Crystal record: Ca2HgNSb (P4/mmm)

This crystal was built from Ca2ZnNSb (P4/mmm) by replacing Zn by Hg.

Method
We optimised the atoms and lattice with plane-wave r2SCAN in our DFT code, keeping the symmetry. For comparison we relaxed it with the hybrid HSE06 (our DFT code) and PBEsol (our DFT code).

Computing times, on virtual CPUs of a shared Intel Xeon server
Method | k-points | One run
r2SCAN (our DFT code) | 7×7×9 | 54 s on 1 CPU
r2SCAN (VASP) | 7×7×9 | not given
PBEsol (our DFT code) | 7×7×9 | 42 s on 1 CPU
SCAN (VASP) | 7×7×9 | not given
HSE12 (our DFT code) | 6×6×7 | 95 s on 2 CPUs
HSE06 (our DFT code) | 6×6×7 | 94 s on 2 CPUs
One run is the wall time to compute the 5-atom cell from scratch, at fixed geometry with those k-points, plus any analysis of its bands, orbitals and charges, which differs between methods.

HSE06 tends to make a metal's bands too wide and its moments too large, so a GGA is often nearer to measurement. The density of states is a broadened average over interpolated bands, and can be 20% or more from the value at the Fermi level itself.

Structure
The crystal is tetragonal (P4/mmm). Its primitive cell in extended XYZ format, in Å:
5
Lattice="4.9027 0 0 0 4.9027 0 0 0 4.5411" pbc="T T T"
N 0 0 2.271
Ca 0 2.451 2.271
Ca 2.451 0 2.271
Hg 0 0 0
Sb 2.451 2.451 0

Properties
Property | Method and value
Formation energy (eV/atom) | r2SCAN gives −0.721, HSE06 gives −0.607, PBEsol gives −0.666
Volume per atom (Å³) | r2SCAN gives 21.83, HSE06 gives 21.79, PBEsol gives 21.16
Bulk modulus (GPa) | HSE06 gives 65, PBEsol gives 67
Density of states at E_F (states/eV per atom) | r2SCAN gives 0.25, HSE06 gives 0.17, PBEsol gives 0.28
Shear modulus (GPa) | HSE06 gives 37, PBEsol gives 37
Debye temperature from elasticity (K) | HSE06 gives 285, PBEsol gives 284

It has no band gap in r2SCAN. It has none in HSE12 or HSE06 either.

Stability
At 0 K, r2SCAN finds no imaginary vibration at the zone centre, though the machine-learned potential PET-MAD-S 1.6 finds it unstable, with imaginary vibration in a supercell of 40 atoms (down to 84i cm⁻¹).